Relaxed structures: SiSn

One point defect at a time was put into SiSn: Si vacancy (site 3 of 3); Sn vacancy (next to 3 Si and 1 Sn). The perfect cell has 24 atoms. Its lattice was held, and the atoms relaxed.

SiSn (P2/m), relaxed in r2SCAN:
{"group": "P2/m", "cell": {"a": 7.392, "b": 4.227, "c": 10.435, "beta": 90.24}, "sites": [["Si", "2m", 0.3407, 0, 0.4606], ["Si", "2n", 0.1738, 0.5, 0.5233], ["Si", "2n", 0.4987, 0.5, 0.114], ["Sn", "2m", 0.0002, 0, 0.1317], ["Sn", "2m", 0.3526, 0, 0.2112], ["Sn", "2n", 0.1906, 0.5, 0.7734]]}

A neutral Si vacancy (site 3 of 3) in SiSn (P2/m), 24-atom cell, relaxed in r2SCAN:
23
Lattice="0 -8.4533 0 7.3919 -4.2266 -0.0158 -0.0222 4.2266 10.435" pbc="T T T"
Sn 7.354 -4.227 0.58
Si 3.751 -6.395 1.397
Si 3.751 -2.059 1.397
Sn 0.043 -4.227 1.529
Sn 2.414 -8.453 2.283
Sn 2.668 -4.227 2.339
Sn 6.144 -10.745 2.39
Sn 6.144 -6.161 2.39
Si 6.335 -6.197 5.04
Si 2.627 -4.227 4.95
Si 6.335 -2.256 5.04
Si 2.44 0 4.999
Si 1.368 -6.32 5.702
Si 1.368 -2.133 5.702
Sn 5.069 -8.453 5.805
Si 5.028 -4.227 5.806
Sn 4.999 -4.227 8.446
Sn 1.405 -2.498 8.379
Sn 1.405 2.498 8.379
Sn 5.089 0 8.75
Sn 0.266 0 9.199
Si 3.791 -6.297 9.46
Si 3.791 -2.157 9.46

A neutral Si vacancy (site 3 of 3) in SiSn (P2/m), 24-atom cell, relaxed in PBEsol:
23
Lattice="0 -8.364 0 7.3856 -4.182 -0.0243 -0.0342 4.182 10.4138" pbc="T T T"
Sn 0.069 0 0.381
Si 3.756 -6.314 1.395
Si 3.756 -2.05 1.395
Sn 7.369 -8.364 1.526
Sn 2.415 -8.364 2.302
Sn 2.626 -4.182 2.338
Sn 6.159 -10.747 2.375
Sn 6.159 -5.981 2.375
Si 6.318 -6.12 5.031
Si 2.605 -4.182 4.953
Si 6.318 -2.244 5.031
Si 2.419 0 5.012
Si 1.342 -6.247 5.706
Si 1.342 -2.117 5.706
Sn 5.045 -8.364 5.764
Si 5.001 -4.182 5.81
Sn 4.979 -4.182 8.444
Sn 1.384 -2.489 8.382
Sn 1.384 2.489 8.382
Sn 5.126 0 8.698
Sn 0.259 0 9.2
Si 3.773 -6.255 9.439
Si 3.773 -2.109 9.439

A neutral Sn vacancy (next to 3 Si and 1 Sn) in SiSn (P2/m), 24-atom cell, relaxed in r2SCAN:
23
Lattice="0 -8.4533 0 7.3919 -4.2266 -0.0158 -0.0222 4.2266 10.435" pbc="T T T"
Sn 7.378 -4.227 0.589
Si 3.776 -6.386 1.268
Si 3.776 -2.067 1.268
Sn 0.063 -4.227 1.404
Sn 2.457 -8.453 2.183
Sn 2.687 -4.227 2.229
Sn 6.145 -10.712 2.314
Sn 6.145 -6.194 2.314
Si 2.626 -4.227 4.847
Si 2.562 0 4.911
Si 6.263 -6.316 4.974
Si 6.263 -2.137 4.974
Si 1.378 -6.301 5.595
Si 1.378 -2.152 5.595
Si 5.046 -8.453 5.673
Si 5.006 -4.227 5.694
Sn 5.005 -4.227 8.324
Sn 1.412 -2.517 8.265
Sn 1.412 2.517 8.265
Sn 5.002 0 8.418
Sn 0.276 0 9.071
Si 3.808 -6.302 9.324
Si 3.808 -2.151 9.324

A neutral Sn vacancy (next to 3 Si and 1 Sn) in SiSn (P2/m), 24-atom cell, relaxed in PBEsol:
23
Lattice="0 -8.364 0 7.3856 -4.182 -0.0243 -0.0342 4.182 10.4138" pbc="T T T"
Sn 0.048 0 0.365
Si 3.771 -6.311 1.258
Si 3.771 -2.053 1.258
Sn 0.009 -4.182 1.422
Sn 2.439 -8.364 2.192
Sn 2.65 -4.182 2.232
Sn 6.147 -10.707 2.305
Sn 6.147 -6.021 2.305
Si 2.608 -4.182 4.852
Si 2.55 0 4.927
Si 6.248 -6.241 4.971
Si 6.248 -2.123 4.971
Si 1.356 -6.234 5.594
Si 1.356 -2.13 5.594
Si 5.038 -8.364 5.652
Si 4.986 -4.182 5.699
Sn 4.979 -4.182 8.327
Sn 1.387 -2.518 8.266
Sn 1.387 2.518 8.266
Sn 5.107 0 8.405
Sn 0.269 0 9.067
Si 3.79 -6.271 9.296
Si 3.79 -2.093 9.296
